Relaxed structures: LaYO3

In LaYO3, every La atom was replaced by Al, Gd or Lu. Each began in the structure of LaYO3, and the atoms and the lattice relaxed within its symmetry.

GdYO3 (P3m1), spin-polarized, relaxed in LDA (VASP):
{"group": "P3m1", "cell": {"a": 3.647, "c": 5.729}, "sites": [["Gd", "1b", "1/3", "2/3", 0.7555], ["O", "1a", 0, 0, 0.6428], ["O", "1b", "1/3", "2/3", 0.3501], ["O", "1c", "2/3", "1/3", 0.0021], ["Y", "1a", 0, 0, 0.2495]]}

LuYO3 (P3m1), relaxed in LDA (VASP):
{"group": "P3m1", "cell": {"a": 3.558, "c": 5.638}, "sites": [["Lu", "1b", "1/3", "2/3", 0.7459], ["O", "1a", 0, 0, 0.654], ["O", "1b", "1/3", "2/3", 0.3605], ["O", "1c", "2/3", "1/3", 0.9978], ["Y", "1a", 0, 0, 0.2418]]}

LuYO3 (P3m1), held on the lattice of LaYO3, relaxed in LDA (VASP):
{"group": "P3m1", "cell": {"a": 3.757, "c": 5.829}, "sites": [["Lu", "1b", "1/3", "2/3", 0.7343], ["O", "1a", 0, 0, 0.6537], ["O", "1b", "1/3", "2/3", 0.3612], ["O", "1c", "2/3", "1/3", 0.0038], ["Y", "1a", 0, 0, 0.247]]}
